ScAuSe2 (P-3m1)

ScAuSe2 was modelled from ScCuSe2 (P-3m1) by replacing Cu by Au.

HSE06: hybrid DFT (VASP), gave the structure
r2SCAN: meta-GGA DFT (VASP), relaxed for itself
MACE-MPA-0+D3(BJ): machine-learned potential, relaxed for itself
rSCAN: meta-GGA DFT (GPAW), at the HSE06 geometry

Computing times, on virtual CPUs of a shared Intel Xeon server
Method | k-points | One run
HSE06 (VASP) | 5×5×3 | not given
r2SCAN (VASP) | 9×9×5 | not given
rSCAN (GPAW) | 9×9×5 | 2.4 min on 2 CPUs
r2SCANh (VASP) | 5×5×3 | not given
MACE-MPA-0+D3(BJ) | n/a | under 1 s on 1 CPU
One run is the wall time to compute the 4-atom cell from scratch, at fixed geometry with those k-points, plus any analysis of its bands, orbitals and charges, which differs between methods. Semilocal runs correct the energies, forces and stresses of HSE06 (VASP) for a coarse k-mesh, and a single run's time leaves them out.

A machine-learned potential finds that this structure, once disturbed, distorts and gains at least 133 meV per atom. The HSE06 k-mesh is coarse, which can put its gap about 0.05 eV off.

The crystal is trigonal (P-3m1). Its primitive cell in extended XYZ format, in Å:
4
Lattice="3.9335 0 0 -1.9668 3.4065 0 0 0 6.4467" pbc="T T T"
Sc 0 0 3.223
Au 0 0 0
Se 0 2.271 1.707
Se 1.967 1.136 4.74

Property | Method and value
Band gap (eV) | HSE06 gives 1.01, r2SCAN gives 0.51, rSCAN gives 0.54
Formation energy (eV/atom) | HSE06 gives −1.065, r2SCAN gives −1.053, MACE-MPA-0+D3(BJ) gives −0.935
Volume per atom (Å³) | HSE06 gives 21.60, r2SCAN gives 21.59, MACE-MPA-0+D3(BJ) gives 21.16
Harmonic-mean electron mass (m_e) | r2SCAN gives 0.432
Harmonic-mean hole mass (m_e) | r2SCAN gives 0.24
Highest TO phonon at Γ (cm⁻¹) | MACE-MPA-0+D3(BJ) gives 207

In HSE06 the gap is indirect. PBEsol in the program VASP disagrees on the band gap, giving 0.06 eV. All-electron LDA in the program Elk disagrees on the band gap, giving 0.12 eV.

At 0 K, PBEsol in the program VASP finds it unstable against strain.